Relaxed structures: ZnGa2O4

A uniaxial stress strained ZnGa2O4 along [111]. Positive strain is tensile. The atoms and the rest of the lattice relaxed, so that the only stress is the imposed one.

ZnGa2O4 (Fd-3m), -0.5% uniaxial strain along [111], relaxed in r2SCAN:
{"group": "R-3m", "cell": {"a": 5.896, "c": 14.353}, "sites": [["Ga", "3a", 0, 0, 0], ["Ga", "9d", 0, 0.5, 0.5], ["O", "6c", 0, 0, 0.2386], ["O", "18h", 0.0309, 0.5155, 0.7539], ["Zn", "6c", 0, 0, 0.3755]]}

ZnGa2O4 (Fd-3m), -0.5% uniaxial strain along [111], relaxed in PBEsol:
{"group": "R-3m", "cell": {"a": 5.904, "c": 14.372}, "sites": [["Ga", "3a", 0, 0, 0], ["Ga", "9d", 0, 0.5, 0.5], ["O", "6c", 0, 0, 0.2388], ["O", "18h", 0.0302, 0.5151, 0.7538], ["Zn", "6c", 0, 0, 0.3755]]}

ZnGa2O4 (Fd-3m), -0.5% uniaxial strain along [111], relaxed in r2SCAN+D3(BJ)-ATM:
{"group": "R-3m", "cell": {"a": 5.886, "c": 14.326}, "sites": [["Ga", "3a", 0, 0, 0], ["Ga", "9d", 0, 0.5, 0.5], ["O", "6c", 0, 0, 0.2386], ["O", "18h", 0.0308, 0.5154, 0.7539], ["Zn", "6c", 0, 0, 0.3755]]}

ZnGa2O4 (Fd-3m), -1% uniaxial strain along [111], relaxed in r2SCAN:
{"group": "R-3m", "cell": {"a": 5.904, "c": 14.28}, "sites": [["Ga", "3a", 0, 0, 0], ["Ga", "9d", 0, 0.5, 0.5], ["O", "6c", 0, 0, 0.2387], ["O", "18h", 0.031, 0.5155, 0.7539], ["Zn", "6c", 0, 0, 0.376]]}

ZnGa2O4 (Fd-3m), -1% uniaxial strain along [111], relaxed in PBEsol:
{"group": "R-3m", "cell": {"a": 5.912, "c": 14.3}, "sites": [["Ga", "3a", 0, 0, 0], ["Ga", "9d", 0, 0.5, 0.5], ["O", "6c", 0, 0, 0.239], ["O", "18h", 0.0302, 0.5151, 0.7538], ["Zn", "6c", 0, 0, 0.376]]}

ZnGa2O4 (Fd-3m), -1% uniaxial strain along [111], relaxed in r2SCAN+D3(BJ)-ATM:
{"group": "R-3m", "cell": {"a": 5.893, "c": 14.254}, "sites": [["Ga", "3a", 0, 0, 0], ["Ga", "9d", 0, 0.5, 0.5], ["O", "6c", 0, 0, 0.2388], ["O", "18h", 0.0308, 0.5154, 0.7539], ["Zn", "6c", 0, 0, 0.376]]}

ZnGa2O4 (Fd-3m), -1.5% uniaxial strain along [111], relaxed in r2SCAN:
{"group": "R-3m", "cell": {"a": 5.912, "c": 14.208}, "sites": [["Ga", "3a", 0, 0, 0], ["Ga", "9d", 0, 0.5, 0.5], ["O", "6c", 0, 0, 0.2389], ["O", "18h", 0.031, 0.5155, 0.7539], ["Zn", "6c", 0, 0, 0.3765]]}

ZnGa2O4 (Fd-3m), -1.5% uniaxial strain along [111], relaxed in PBEsol:
{"group": "R-3m", "cell": {"a": 5.92, "c": 14.228}, "sites": [["Ga", "3a", 0, 0, 0], ["Ga", "9d", 0, 0.5, 0.5], ["O", "6c", 0, 0, 0.2391], ["O", "18h", 0.0302, 0.5151, 0.7538], ["Zn", "6c", 0, 0, 0.3765]]}

ZnGa2O4 (Fd-3m), -1.5% uniaxial strain along [111], relaxed in r2SCAN+D3(BJ)-ATM:
{"group": "R-3m", "cell": {"a": 5.901, "c": 14.182}, "sites": [["Ga", "3a", 0, 0, 0], ["Ga", "9d", 0, 0.5, 0.5], ["O", "6c", 0, 0, 0.239], ["O", "18h", 0.0308, 0.5154, 0.7539], ["Zn", "6c", 0, 0, 0.3765]]}

ZnGa2O4 (Fd-3m), -1.5% uniaxial strain along [111], other dimensions held, relaxed in r2SCAN:
{"group": "R-3m", "cell": {"a": 5.889, "c": 14.208}, "sites": [["Ga", "3a", 0, 0, 0], ["Ga", "9d", 0, 0.5, 0.5], ["O", "6c", 0, 0, 0.2389], ["O", "18h", 0.0307, 0.5153, 0.7539], ["Zn", "6c", 0, 0, 0.3762]]}

ZnGa2O4 (Fd-3m), -1.5% uniaxial strain along [111], other dimensions held, relaxed in PBEsol:
{"group": "R-3m", "cell": {"a": 5.897, "c": 14.228}, "sites": [["Ga", "3a", 0, 0, 0], ["Ga", "9d", 0, 0.5, 0.5], ["O", "6c", 0, 0, 0.2391], ["O", "18h", 0.0299, 0.5149, 0.7538], ["Zn", "6c", 0, 0, 0.3762]]}

ZnGa2O4 (Fd-3m), -1.5% uniaxial strain along [111], other dimensions held, relaxed in r2SCAN+D3(BJ)-ATM:
{"group": "R-3m", "cell": {"a": 5.878, "c": 14.182}, "sites": [["Ga", "3a", 0, 0, 0], ["Ga", "9d", 0, 0.5, 0.5], ["O", "6c", 0, 0, 0.239], ["O", "18h", 0.0305, 0.5152, 0.7538], ["Zn", "6c", 0, 0, 0.3762]]}
